Relaxed structures: Sr2AuBiO6

Biaxial strain was applied to Sr2AuBiO6 in the (010) plane. Positive strain is tensile. Indices refer to the conventional cell of the ordered crystal (C2/m). The atoms and the rest of the lattice relaxed, so that the only stress is the imposed one.

Sr2AuBiO6 (C2/m), -0.8% biaxial strain in the (010) plane, relaxed in r2SCAN:
{"group": "C2/m", "cell": {"a": 11.273, "b": 5.63, "c": 5.113, "beta": 112.35}, "sites": [["Au", "2d", 0, 0.5, 0.5], ["Bi", "2a", 0, 0, 0], ["O", "4i", 0.186, 0, 0.2772], ["O", "8j", 0.0785, 0.2606, 0.8015], ["Sr", "4i", 0.2384, 0.5, 0.2087]]}

Sr2AuBiO6 (C2/m), -0.8% biaxial strain in the (010) plane, relaxed in PBEsol:
{"group": "C2/m", "cell": {"a": 11.274, "b": 5.612, "c": 5.087, "beta": 112.46}, "sites": [["Au", "2d", 0, 0.5, 0.5], ["Bi", "2a", 0, 0, 0], ["O", "4i", 0.1877, 0, 0.2778], ["O", "8j", 0.0801, 0.2613, 0.8018], ["Sr", "4i", 0.2393, 0.5, 0.209]]}

Sr2AuBiO6 (C2/m), +0.8% biaxial strain in the (010) plane, relaxed in r2SCAN:
{"group": "C2/m", "cell": {"a": 11.455, "b": 5.545, "c": 5.196, "beta": 112.35}, "sites": [["Au", "2d", 0, 0.5, 0.5], ["Bi", "2a", 0, 0, 0], ["O", "4i", 0.1831, 0, 0.2781], ["O", "8j", 0.0787, 0.2608, 0.8021], ["Sr", "4i", 0.2399, 0.5, 0.2117]]}

Sr2AuBiO6 (C2/m), +0.8% biaxial strain in the (010) plane, relaxed in PBEsol:
{"group": "C2/m", "cell": {"a": 11.456, "b": 5.524, "c": 5.169, "beta": 112.46}, "sites": [["Au", "2d", 0, 0.5, 0.5], ["Bi", "2a", 0, 0, 0], ["O", "4i", 0.1848, 0, 0.2789], ["O", "8j", 0.0803, 0.2615, 0.8024], ["Sr", "4i", 0.2406, 0.5, 0.2121]]}

Sr2AuBiO6 (C2/m), +1.6% biaxial strain in the (010) plane, relaxed in r2SCAN:
{"group": "C2/m", "cell": {"a": 11.546, "b": 5.504, "c": 5.237, "beta": 112.35}, "sites": [["Au", "2d", 0, 0.5, 0.5], ["Bi", "2a", 0, 0, 0], ["O", "4i", 0.1818, 0, 0.2785], ["O", "8j", 0.0787, 0.2608, 0.8023], ["Sr", "4i", 0.2406, 0.5, 0.2132]]}

Sr2AuBiO6 (C2/m), +1.6% biaxial strain in the (010) plane, relaxed in PBEsol:
{"group": "C2/m", "cell": {"a": 11.547, "b": 5.482, "c": 5.21, "beta": 112.46}, "sites": [["Au", "2d", 0, 0.5, 0.5], ["Bi", "2a", 0, 0, 0], ["O", "4i", 0.1834, 0, 0.2793], ["O", "8j", 0.0803, 0.2615, 0.8025], ["Sr", "4i", 0.2413, 0.5, 0.2136]]}

Sr2AuBiO6 (C2/m), +1.6% biaxial strain in the (010) plane, other dimensions held, relaxed in r2SCAN:
{"group": "C2/m", "cell": {"a": 11.546, "b": 5.587, "c": 5.237, "beta": 112.35}, "sites": [["Au", "2d", 0, 0.5, 0.5], ["Bi", "2a", 0, 0, 0], ["O", "4i", 0.1818, 0, 0.2774], ["O", "8j", 0.0782, 0.2614, 0.8018], ["Sr", "4i", 0.2408, 0.5, 0.2114]]}

Sr2AuBiO6 (C2/m), +1.6% biaxial strain in the (010) plane, other dimensions held, relaxed in PBEsol:
{"group": "C2/m", "cell": {"a": 11.547, "b": 5.567, "c": 5.21, "beta": 112.46}, "sites": [["Au", "2d", 0, 0.5, 0.5], ["Bi", "2a", 0, 0, 0], ["O", "4i", 0.1835, 0, 0.2782], ["O", "8j", 0.0797, 0.2621, 0.802], ["Sr", "4i", 0.2417, 0.5, 0.2117]]}
